Monoclinic Sc2AlB5N8 from first principles

Sc2AlB5N8 was modelled from Al3B5N8 (Cm; itself made from BN by substitution) by replacing 66.7% of the Al by Sc in an ordered pattern.

How was it computed?
We optimised the atoms and lattice with plane-wave r2SCAN in VASP, keeping the symmetry. We then ran mBJ (VASP) on the result.

Computing times, on virtual CPUs of a shared Intel Xeon server
Method | k-points | One run
r2SCAN (VASP) | 5×5×5 | not given
r2SCAN (GPAW) | 5×5×5 | 11 min on 8 CPUs
mBJ (VASP) | 5×5×5 | not given
One run is the wall time to compute the 16-atom cell from scratch, at fixed geometry with those k-points, plus any analysis of its bands, orbitals and charges, which differs between methods.

An atom moved by 0.8 Å as the cell relaxed, so its bonds may not be those that it was built with. The cell's proportions changed by 28% as it relaxed. A machine-learned potential finds that this structure, once disturbed, distorts and gains at least 77 meV per atom.

Where are the atoms?
The crystal is monoclinic (Cm). Its primitive cell in POSCAR format:
Sc2AlB5N8
1.0
4.9943 -2.8033 0.5715
4.9943 2.8033 0.5715
-1.2208 0 4.9411
B N Sc Al
5 8 2 1
Direct
0.9842 0.5724 0.0032
0.5724 0.9842 0.0032
0.2168 0.2168 0.5916
0.7023 0.1894 0.3982
0.1894 0.7023 0.3982
0.1869 0.1869 0.3118
0.6987 0.6987 0.0935
0.0034 0.4228 0.7559
0.4228 0.0034 0.7559
0.175 0.6664 0.103
0.6664 0.175 0.103
0.9314 0.9314 0.5311
0.4772 0.4772 0.5403
0.7055 0.7055 0.5047
0.0654 0.0654 0.9791
0.5022 0.5022 0.9271

What is known of its stability?
At 0 K, the machine-learned potential PET-OMat-S finds it unstable, with imaginary vibration at the zone centre (down to 136i cm⁻¹).

What does the calculation predict?
Method | Band gap (eV) | Formation energy (eV/atom) | Volume per atom (Å³) | Harmonic-mean electron mass (m_e)
r2SCAN | 2.38 | −1.141 | 8.89 | 0.939
mBJ | 3.06 | n/a | n/a | n/a

In r2SCAN the gap is indirect; the valence edge is mainly N p; the conduction edge is mainly Sc d and B p.